Relaxed structures: AgAuGa2Se4

In AgAuGa2Se4, one Ag atom in 5 was replaced by Na, Mg or Cd. All runs used one cell of 40 atoms, in which the atoms and the lattice relaxed.

AgAuGa2Se4 (I-4), relaxed in HSE12+SOC:
{"group": "I-4", "cell": {"a": 5.95, "c": 11.15}, "sites": [["Ag", "2a", 0, 0, 0], ["Au", "2d", 0, 0.5, 0.75], ["Ga", "2b", 0, 0, 0.5], ["Ga", "2c", 0, 0.5, 0.25], ["Se", "8g", 0.2205, 0.7527, 0.3737]]}

Na substituting for Ag in AgAuGa2Se4 (I-4), 1 in 5, relaxed in r2SCAN:
{"group": "I-4", "cell": {"a": 13.408, "c": 11.053}, "sites": [["Ag", "8g", 0.1077, 0.7034, 0.4948], ["Au", "2c", 0, 0.5, 0.25], ["Au", "8g", 0.081, 0.1871, 0.7717], ["Ga", "2b", 0, 0, 0.5], ["Ga", "2d", 0, 0.5, 0.75], ["Ga", "8g", 0.1015, 0.2049, 0.2504], ["Ga", "8g", 0.1023, 0.6959, 0.9961], ["Na", "2a", 0, 0, 0], ["Se", "8g", 0.0404, 0.3559, 0.8756], ["Se", "8g", 0.0436, 0.8287, 0.1256], ["Se", "8g", 0.0579, 0.3455, 0.3775], ["Se", "8g", 0.0593, 0.8629, 0.6245], ["Se", "8g", 0.237, 0.7479, 0.8644]]}

Na substituting for Ag in AgAuGa2Se4 (I-4), 1 in 5, relaxed in PBEsol:
{"group": "I-4", "cell": {"a": 13.238, "c": 11.137}, "sites": [["Ag", "8g", 0.105, 0.7031, 0.4991], ["Au", "2c", 0, 0.5, 0.25], ["Au", "8g", 0.0926, 0.1959, 0.7555], ["Ga", "2b", 0, 0, 0.5], ["Ga", "2d", 0, 0.5, 0.75], ["Ga", "8g", 0.1004, 0.6955, 0.9983], ["Ga", "8g", 0.1009, 0.2044, 0.2504], ["Na", "2a", 0, 0, 0], ["Se", "8g", 0.0425, 0.3547, 0.8747], ["Se", "8g", 0.0468, 0.8306, 0.1291], ["Se", "8g", 0.055, 0.3465, 0.3771], ["Se", "8g", 0.0567, 0.8605, 0.626], ["Se", "8g", 0.2398, 0.7494, 0.8702]]}

Na substituting for Ag in AgAuGa2Se4 (I-4), 1 in 5, relaxed in r2SCAN+D3(BJ):
{"group": "I-4", "cell": {"a": 13.34, "c": 10.962}, "sites": [["Ag", "8g", 0.1086, 0.7032, 0.4949], ["Au", "2c", 0, 0.5, 0.25], ["Au", "8g", 0.0817, 0.1857, 0.7703], ["Ga", "2b", 0, 0, 0.5], ["Ga", "2d", 0, 0.5, 0.75], ["Ga", "8g", 0.1017, 0.2052, 0.2503], ["Ga", "8g", 0.1021, 0.6951, 0.9953], ["Na", "2a", 0, 0, 0], ["Se", "8g", 0.041, 0.3556, 0.8748], ["Se", "8g", 0.0428, 0.8285, 0.1241], ["Se", "8g", 0.0572, 0.3455, 0.378], ["Se", "8g", 0.0596, 0.8627, 0.6242], ["Se", "8g", 0.2373, 0.7468, 0.8634]]}

Na substituting for Ag in AgAuGa2Se4 (I-4), 1 in 5, relaxed in HSE12+SOC:
{"group": "I-4", "cell": {"a": 13.374, "c": 11.1}, "sites": [["Ag", "8g", 0.1041, 0.7024, 0.4992], ["Au", "2c", 0, 0.5, 0.25], ["Au", "8g", 0.0935, 0.1955, 0.7562], ["Ga", "2b", 0, 0, 0.5], ["Ga", "2d", 0, 0.5, 0.75], ["Ga", "8g", 0.1005, 0.2033, 0.2503], ["Ga", "8g", 0.1006, 0.6966, 0.9984], ["Na", "2a", 0, 0, 0], ["Se", "8g", 0.0388, 0.3555, 0.8739], ["Se", "8g", 0.0454, 0.8301, 0.128], ["Se", "8g", 0.0569, 0.8635, 0.6266], ["Se", "8g", 0.0593, 0.3454, 0.376], ["Se", "8g", 0.2369, 0.7515, 0.87]]}

Mg substituting for Ag in AgAuGa2Se4 (I-4), 1 in 5, relaxed in r2SCAN:
{"group": "I-4", "cell": {"a": 13.312, "c": 11.249}, "sites": [["Ag", "8g", 0.1013, 0.7004, 0.4934], ["Au", "2c", 0, 0.5, 0.25], ["Au", "8g", 0.0896, 0.1926, 0.7657], ["Ga", "2b", 0, 0, 0.5], ["Ga", "2d", 0, 0.5, 0.75], ["Ga", "8g", 0.1024, 0.6983, 0.9949], ["Ga", "8g", 0.1056, 0.2002, 0.2524], ["Mg", "2a", 0, 0, 0], ["Se", "8g", 0.0399, 0.838, 0.1213], ["Se", "8g", 0.0402, 0.3562, 0.8765], ["Se", "8g", 0.055, 0.8602, 0.6233], ["Se", "8g", 0.0632, 0.3457, 0.3729], ["Se", "8g", 0.2401, 0.7484, 0.8672]]}

Mg substituting for Ag in AgAuGa2Se4 (I-4), 1 in 5, relaxed in PBEsol:
{"group": "I-4", "cell": {"a": 13.156, "c": 11.289}, "sites": [["Ag", "8g", 0.1013, 0.7008, 0.4955], ["Au", "2c", 0, 0.5, 0.25], ["Au", "8g", 0.092, 0.1939, 0.7616], ["Ga", "2b", 0, 0, 0.5], ["Ga", "2d", 0, 0.5, 0.75], ["Ga", "8g", 0.1025, 0.6973, 0.9946], ["Ga", "8g", 0.1051, 0.2008, 0.2523], ["Mg", "2a", 0, 0, 0], ["Se", "8g", 0.0419, 0.8381, 0.1221], ["Se", "8g", 0.0425, 0.3551, 0.8761], ["Se", "8g", 0.054, 0.8581, 0.6239], ["Se", "8g", 0.0596, 0.3467, 0.3737], ["Se", "8g", 0.2432, 0.7478, 0.8681]]}

Mg substituting for Ag in AgAuGa2Se4 (I-4), 1 in 5, relaxed in r2SCAN+D3(BJ):
{"group": "I-4", "cell": {"a": 13.241, "c": 11.178}, "sites": [["Ag", "8g", 0.102, 0.7004, 0.4928], ["Au", "2c", 0, 0.5, 0.25], ["Au", "8g", 0.0887, 0.1908, 0.7674], ["Ga", "2b", 0, 0, 0.5], ["Ga", "2d", 0, 0.5, 0.75], ["Ga", "8g", 0.1024, 0.6979, 0.9943], ["Ga", "8g", 0.106, 0.2004, 0.2526], ["Mg", "2a", 0, 0, 0], ["Se", "8g", 0.039, 0.8375, 0.1204], ["Se", "8g", 0.0407, 0.3561, 0.8764], ["Se", "8g", 0.0551, 0.8598, 0.6229], ["Se", "8g", 0.0628, 0.3457, 0.3731], ["Se", "8g", 0.2403, 0.7473, 0.8662]]}

Cd substituting for Ag in AgAuGa2Se4 (I-4), 1 in 5, relaxed in r2SCAN:
{"group": "I-4", "cell": {"a": 13.347, "c": 11.24}, "sites": [["Ag", "8g", 0.0989, 0.7008, 0.4958], ["Au", "2c", 0, 0.5, 0.25], ["Au", "8g", 0.0947, 0.2035, 0.7526], ["Cd", "2a", 0, 0, 0], ["Ga", "2b", 0, 0, 0.5], ["Ga", "2d", 0, 0.5, 0.75], ["Ga", "8g", 0.1011, 0.699, 0.9972], ["Ga", "8g", 0.1031, 0.1996, 0.2523], ["Se", "8g", 0.0395, 0.3567, 0.8768], ["Se", "8g", 0.0456, 0.8371, 0.1281], ["Se", "8g", 0.0544, 0.861, 0.6243], ["Se", "8g", 0.0631, 0.3456, 0.3728], ["Se", "8g", 0.2391, 0.7531, 0.872]]}

Cd substituting for Ag in AgAuGa2Se4 (I-4), 1 in 5, relaxed in PBEsol:
{"group": "I-4", "cell": {"a": 13.177, "c": 11.302}, "sites": [["Ag", "8g", 0.099, 0.7004, 0.4969], ["Au", "2c", 0, 0.5, 0.25], ["Au", "8g", 0.0961, 0.2023, 0.752], ["Cd", "2a", 0, 0, 0], ["Ga", "2b", 0, 0, 0.5], ["Ga", "2d", 0, 0.5, 0.75], ["Ga", "8g", 0.1012, 0.6985, 0.9967], ["Ga", "8g", 0.1032, 0.1997, 0.2525], ["Se", "8g", 0.042, 0.3554, 0.8762], ["Se", "8g", 0.0468, 0.8383, 0.1283], ["Se", "8g", 0.0533, 0.8584, 0.624], ["Se", "8g", 0.0602, 0.3467, 0.3734], ["Se", "8g", 0.242, 0.7524, 0.8725]]}

Cd substituting for Ag in AgAuGa2Se4 (I-4), 1 in 5, relaxed in r2SCAN+D3(BJ):
{"group": "I-4", "cell": {"a": 13.282, "c": 11.165}, "sites": [["Ag", "8g", 0.0986, 0.7006, 0.4963], ["Au", "2c", 0, 0.5, 0.25], ["Au", "8g", 0.0957, 0.2038, 0.7517], ["Cd", "2a", 0, 0, 0], ["Ga", "2b", 0, 0, 0.5], ["Ga", "2d", 0, 0.5, 0.75], ["Ga", "8g", 0.1011, 0.6991, 0.9973], ["Ga", "8g", 0.103, 0.1995, 0.2523], ["Se", "8g", 0.0396, 0.3566, 0.8767], ["Se", "8g", 0.0457, 0.8373, 0.1283], ["Se", "8g", 0.0543, 0.8609, 0.6242], ["Se", "8g", 0.063, 0.3456, 0.3729], ["Se", "8g", 0.2394, 0.7536, 0.8726]]}
